Relaxed structures: SnSi5Ge6

One point defect at a time was put into SnSi5Ge6: Si vacancy (site 2 of 5); Sn-on-Si antisite (site 4 of 5). The perfect cell has 36 atoms. Its lattice was held, and the atoms relaxed.

SnSi5Ge6 (Cm), relaxed in PBE (GPAW):
{"group": "Cm", "cell": {"a": 13.373, "b": 4.033, "c": 11.424, "beta": 115.24}, "sites": [["Ge", "2a", 0.1651, 0, 0.4565], ["Ge", "2a", 0.1683, 0, 0.9766], ["Ge", "2a", 0.3318, 0.5, 0.2923], ["Ge", "2a", 0.3459, 0.5, 0.7887], ["Ge", "2a", 0.4919, 0, 0.6092], ["Ge", "2a", 0.4972, 0, 0.1271], ["Si", "2a", 0.1657, 0.5, 0.3331], ["Si", "2a", 0.3344, 0, 0.6611], ["Si", "2a", 0.3348, 0, 0.1737], ["Si", "2a", 0.4976, 0.5, 0.4932], ["Si", "2a", 0.4999, 0.5, 0.0052], ["Sn", "2a", 0.1675, 0.5, 0.8331]]}

A neutral Si vacancy (site 2 of 5) in SnSi5Ge6 (Cm), 36-atom cell, relaxed in PBE (GPAW):
35
Lattice="6.6867 -6.05 -0.0026 6.6867 6.05 -0.0026 -4.867 0 10.3351" pbc="T T T"
Si 13.335 0 0.043
Si 6.651 -2.013 0.081
Si 6.651 2.013 0.081
Ge 6.007 -4.051 1.327
Ge 6.057 0 1.336
Ge 6.007 4.051 1.327
Si 10.275 -1.967 1.848
Si 3.658 0 1.784
Si 10.275 1.967 1.848
Ge 3.024 -2.012 3.01
Ge 3.024 2.012 3.01
Ge 9.452 0 3.1
Si 7.289 -4.03 3.435
Si 7.289 4.03 3.435
Ge 6.733 -1.983 4.661
Ge -0.024 0 4.727
Ge 6.733 1.983 4.661
Si 4.3 -2.001 5.071
Si 10.916 0 5.05
Si 4.3 2.001 5.071
Ge 3.643 -4.035 6.286
Ge 3.633 0 6.284
Ge 3.643 4.035 6.286
Si 1.268 -4.038 6.792
Si 1.268 0 6.828
Si 1.268 4.038 6.792
Ge 0.793 -2.013 8.145
Ge 7.481 0 8.128
Ge 0.793 2.013 8.145
Sn -1.806 -2.03 8.61
Sn 4.869 0 8.611
Sn -1.806 2.03 8.61
Ge 4.181 -2.017 10.12
Ge -2.504 0 10.081
Ge 4.181 2.017 10.12

A neutral Sn-on-Si antisite (site 4 of 5) in SnSi5Ge6 (Cm), 36-atom cell, relaxed in PBE (GPAW):
36
Lattice="6.6867 -6.05 -0.0026 6.6867 6.05 -0.0026 -4.867 0 10.3351" pbc="T T T"
Si 6.645 -6.039 0.089
Si 6.677 -2.017 0.055
Si 6.645 2.006 0.089
Ge 6.03 -4.029 1.315
Ge 6.03 -0.004 1.315
Ge 6.009 4.033 1.315
Si 3.626 -4.032 1.792
Si 3.626 -0.001 1.792
Si 3.631 4.033 1.795
Ge 2.983 -2.017 3.005
Ge 9.709 -0.005 3.013
Ge 3.022 2.022 3.016
Si 7.288 -4.033 3.41
Si 7.288 0 3.41
Si 7.265 4.033 3.431
Ge 6.59 -2.017 4.581
Ge 0.008 0.017 4.705
Ge 6.695 1.999 4.702
Si 4.292 -6.033 5.074
Si 4.213 -2.017 5.07
Si 4.292 2 5.074
Ge 3.619 -4.037 6.29
Ge 3.619 0.004 6.29
Ge 3.781 4.033 6.265
Si 1.261 -4.007 6.831
Si 1.261 -0.026 6.831
Sn 1.244 4.033 6.838
Ge 0.82 -2.017 8.154
Ge 7.433 0.137 8.236
Ge 0.746 1.88 8.239
Sn -1.773 -2.017 8.63
Sn 4.839 0.022 8.622
Sn -1.848 1.995 8.624
Ge 4.196 -2.017 10.093
Ge -2.529 -0.012 10.103
Ge 4.158 2.029 10.1
